Trigonal BaCoSiO6 from first principles

This crystal was derived from BaIrGeO6 (P312) by replacing Ge by Si, then replacing Ir by Co.

Structure relaxed by r2SCAN in our DFT code. Relaxed separately: the hybrid HSE06 (our DFT code) and PBEsol (our DFT code).

Computing times, on virtual CPUs of a shared AMD EPYC server
Method | k-points | One run
r2SCAN (our DFT code) | 7×7×5 | 78 s on 1 CPU
PBEsol (our DFT code) | 7×7×5 | 54 s on 1 CPU
MN15-L (VASP) | 7×7×5 | not given
LAK (VASP) | 7×7×5 | not given
HSE12s (our DFT code) | 7×7×5 | 89 s on 6 CPUs
HSE06 (our DFT code) | 7×7×5 | 81 s on 6 CPUs
PBEsol+DMFT (w2dynamics) | 8×8×6 | not given
One run is the wall time to compute the 9-atom cell from scratch, at fixed geometry with those k-points, plus any analysis of its bands, orbitals and charges, which differs between methods. DMFT's k-points and times are for primitive cells, which can have fewer atoms, and one run covers its bands and all the iterations of its loop.

Bulk BaCoSiO6 was computed with parallel spins. At its relaxed geometry under PBEsol, the lower of two antiparallel starts ends about 55 meV per magnetic atom lower, so the moment, gap and stability given are not the ground state's. A review of the runs doubts the band gap from HSE12s (our DFT code), as the run may have ended in a false, metastable or unconverged electronic or spin state.

The crystal is trigonal (P312). Its primitive cell in extended XYZ format, in Å:
9
Lattice="2.4012 4.159 0 2.4012 -4.159 0 0 0 -5.7986" pbc="T T T"
O 0.967 -1.606 -3.916
O 2.928 -0.035 -3.916
O 3.308 -2.519 -3.916
O 3.835 -1.606 -1.883
O 1.874 -0.035 -1.883
O 1.494 -2.519 -1.883
Si 2.401 -1.386 -2.899
Ba 0 0 0
Co 2.401 1.386 -2.899

Band gap (eV): r2SCAN gives 0.00, HSE06 gives 0.94, PBEsol gives 0.00
Formation energy (eV/atom): r2SCAN gives −1.965, HSE06 gives −1.688, PBEsol gives −1.882
Spin moment per atom (μB): r2SCAN gives 0.33, HSE06 gives 0.33, PBEsol gives 0.32
Volume per atom (Å³): r2SCAN gives 12.87, HSE06 gives 12.78, PBEsol gives 12.73
Bulk modulus (GPa): HSE06 gives 116, PBEsol gives 112
Harmonic-mean electron mass (m_e): HSE06 gives 1.496

It has no band gap in r2SCAN. It has none in HSE12s either. Dynamical mean-field theory (PBEsol+DMFT in w2dynamics; U = 8.1 eV and J = 0.88 eV on Co d; a static U of 8 eV on O p) describes the paramagnet at 600 K. Such results depend on U and J, and a gap is typically 0.6 eV off. The paramagnet is an insulator, whose states are 16% Co d just below the gap and 73% just above. It has a gap of about 1.0 eV and unscreened d moments of up to 2.7 μB.

At 0 K, r2SCAN finds no imaginary vibration at the zone centre, though the hybrid HSE12s in our DFT code finds it unstable in this magnetic order.